Relaxed structures: In5AlP5As

In In5AlP5As, every P atom was replaced by N or Sb. Each began in the structure of In5AlP5As, and the atoms and the lattice relaxed within its symmetry.

In5AlP5As (P3m1), relaxed in rVV10 (VASP):
{"group": "P3m1", "cell": {"a": 4.199, "c": 20.626}, "sites": [["Al", "1a", 0, 0, 0.4996], ["As", "1c", "2/3", "1/3", 0.9555], ["In", "1a", 0, 0, 0.0047], ["In", "1b", "1/3", "2/3", 0.1726], ["In", "1b", "1/3", "2/3", 0.6578], ["In", "1c", "2/3", "1/3", 0.341], ["In", "1c", "2/3", "1/3", 0.8257], ["P", "1a", 0, 0, 0.1299], ["P", "1a", 0, 0, 0.6149], ["P", "1b", "1/3", "2/3", 0.298], ["P", "1b", "1/3", "2/3", 0.783], ["P", "1c", "2/3", "1/3", 0.4673]]}

In5AlN5As (P3m1), relaxed in PBEsol (our DFT code):
{"group": "P3m1", "cell": {"a": 3.522, "c": 18.143}, "sites": [["Al", "1a", 0, 0, 0.4978], ["As", "1c", "2/3", "1/3", 0.9475], ["In", "1a", 0, 0, 0.0327], ["In", "1b", "1/3", "2/3", 0.1911], ["In", "1b", "1/3", "2/3", 0.6403], ["In", "1c", "2/3", "1/3", 0.3501], ["In", "1c", "2/3", "1/3", 0.7989], ["N", "1a", 0, 0, 0.1493], ["N", "1a", 0, 0, 0.6013], ["N", "1b", "1/3", "2/3", 0.3092], ["N", "1b", "1/3", "2/3", 0.7607], ["N", "1c", "2/3", "1/3", 0.4709]]}

In5AlSb5As (P3m1), relaxed in PBEsol (our DFT code):
{"group": "P3m1", "cell": {"a": 4.518, "c": 22.125}, "sites": [["Al", "1a", 0, 0, 0.5011], ["As", "1c", "2/3", "1/3", 0.9577], ["In", "1a", 0, 0, 0.992], ["In", "1b", "1/3", "2/3", 0.165], ["In", "1b", "1/3", "2/3", 0.6666], ["In", "1c", "2/3", "1/3", 0.3373], ["In", "1c", "2/3", "1/3", 0.8386], ["Sb", "1a", 0, 0, 0.1199], ["Sb", "1a", 0, 0, 0.6213], ["Sb", "1b", "1/3", "2/3", 0.2921], ["Sb", "1b", "1/3", "2/3", 0.7934], ["Sb", "1c", "2/3", "1/3", 0.465]]}

In5AlSb5As (P3m1), relaxed in rVV10 (VASP):
{"group": "P3m1", "cell": {"a": 4.616, "c": 22.616}, "sites": [["Al", "1a", 0, 0, 0.5012], ["As", "1c", "2/3", "1/3", 0.9574], ["In", "1a", 0, 0, 0.9923], ["In", "1b", "1/3", "2/3", 0.1652], ["In", "1b", "1/3", "2/3", 0.6662], ["In", "1c", "2/3", "1/3", 0.3377], ["In", "1c", "2/3", "1/3", 0.8381], ["Sb", "1a", 0, 0, 0.1201], ["Sb", "1a", 0, 0, 0.621], ["Sb", "1b", "1/3", "2/3", 0.2924], ["Sb", "1b", "1/3", "2/3", 0.793], ["Sb", "1c", "2/3", "1/3", 0.4655]]}
